Relaxed structures: Co2NiGa3

In Co2NiGa3, one Co atom in 8 was replaced by Fe, Cu or Ir. All runs used one cell of 24 atoms, in which the atoms and the lattice relaxed.

Fe substituting for Co in Co2NiGa3 (P4/mmm), 1 in 8, relaxed in r2SCAN:
{"group": "I4mm", "cell": {"a": 5.603, "c": 17.832}, "sites": [["Co", "2a", 0, 0, 0.3323], ["Co", "2a", 0, 0, 0.6681], ["Co", "2a", 0, 0, 0.8318], ["Co", "4b", 0, 0.5, 0.1679], ["Co", "4b", 0, 0.5, 0.3323], ["Fe", "2a", 0, 0, 0.1669], ["Ga", "8c", 0.249, 0.249, 0.2495], ["Ga", "8c", 0.2497, 0.2497, 0.0854], ["Ga", "8c", 0.2498, 0.2498, 0.4151], ["Ni", "2a", 0, 0, 0.0005], ["Ni", "2a", 0, 0, 0.5008], ["Ni", "4b", 0, 0.5, 0.4998]]}

Fe substituting for Co in Co2NiGa3 (P4/mmm), 1 in 8, relaxed in PBEsol:
{"group": "I4mm", "cell": {"a": 5.604, "c": 17.74}, "sites": [["Co", "2a", 0, 0, 0.3324], ["Co", "2a", 0, 0, 0.668], ["Co", "2a", 0, 0, 0.8319], ["Co", "4b", 0, 0.5, 0.1678], ["Co", "4b", 0, 0.5, 0.3324], ["Fe", "2a", 0, 0, 0.1668], ["Ga", "8c", 0.2492, 0.2492, 0.2496], ["Ga", "8c", 0.2498, 0.2498, 0.0853], ["Ga", "8c", 0.2498, 0.2498, 0.415], ["Ni", "2a", 0, 0, 0.0003], ["Ni", "2a", 0, 0, 0.5008], ["Ni", "4b", 0, 0.5, 0.4998]]}

Cu substituting for Co in Co2NiGa3 (P4/mmm), 1 in 8, relaxed in r2SCAN:
{"group": "I4mm", "cell": {"a": 5.585, "c": 18.131}, "sites": [["Co", "2a", 0, 0, 0.3322], ["Co", "2a", 0, 0, 0.6688], ["Co", "2a", 0, 0, 0.835], ["Co", "4b", 0, 0.5, 0.1684], ["Co", "4b", 0, 0.5, 0.3321], ["Cu", "2a", 0, 0, 0.1674], ["Ga", "8c", 0.2459, 0.2459, 0.5834], ["Ga", "8c", 0.2469, 0.2469, 0.7516], ["Ga", "8c", 0.2497, 0.2497, 0.915], ["Ni", "2a", 0, 0, 0.4958], ["Ni", "2a", 0, 0, 0.9999], ["Ni", "4b", 0, 0.5, 0.4999]]}

Cu substituting for Co in Co2NiGa3 (P4/mmm), 1 in 8, relaxed in PBEsol:
{"group": "I4mm", "cell": {"a": 5.586, "c": 18.027}, "sites": [["Co", "2a", 0, 0, 0.3318], ["Co", "2a", 0, 0, 0.6687], ["Co", "2a", 0, 0, 0.8355], ["Co", "4b", 0, 0.5, 0.1682], ["Co", "4b", 0, 0.5, 0.3323], ["Cu", "2a", 0, 0, 0.1673], ["Ga", "8c", 0.2456, 0.2456, 0.5834], ["Ga", "8c", 0.2467, 0.2467, 0.7515], ["Ga", "8c", 0.2497, 0.2497, 0.915], ["Ni", "2a", 0, 0, 0.0005], ["Ni", "2a", 0, 0, 0.4956], ["Ni", "4b", 0, 0.5, 0.4999]]}

Ir substituting for Co in Co2NiGa3 (P4/mmm), 1 in 8, relaxed in r2SCAN:
{"group": "I4mm", "cell": {"a": 5.608, "c": 18.147}, "sites": [["Co", "2a", 0, 0, 0.3323], ["Co", "2a", 0, 0, 0.6694], ["Co", "2a", 0, 0, 0.8342], ["Co", "4b", 0, 0.5, 0.1685], ["Co", "4b", 0, 0.5, 0.3332], ["Ga", "8c", 0.2417, 0.2417, 0.5828], ["Ga", "8c", 0.2454, 0.2454, 0.7524], ["Ga", "8c", 0.2485, 0.2485, 0.915], ["Ir", "2a", 0, 0, 0.1665], ["Ni", "2a", 0, 0, 0.0025], ["Ni", "2a", 0, 0, 0.494], ["Ni", "4b", 0, 0.5, 0.4987]]}

Ir substituting for Co in Co2NiGa3 (P4/mmm), 1 in 8, relaxed in PBEsol:
{"group": "I4mm", "cell": {"a": 5.623, "c": 17.951}, "sites": [["Co", "2a", 0, 0, 0.3319], ["Co", "2a", 0, 0, 0.6697], ["Co", "2a", 0, 0, 0.8348], ["Co", "4b", 0, 0.5, 0.1683], ["Co", "4b", 0, 0.5, 0.3334], ["Ga", "8c", 0.2412, 0.2412, 0.5826], ["Ga", "8c", 0.2452, 0.2452, 0.7524], ["Ga", "8c", 0.2487, 0.2487, 0.9151], ["Ir", "2a", 0, 0, 0.166], ["Ni", "2a", 0, 0, 0.0029], ["Ni", "2a", 0, 0, 0.4938], ["Ni", "4b", 0, 0.5, 0.4987]]}
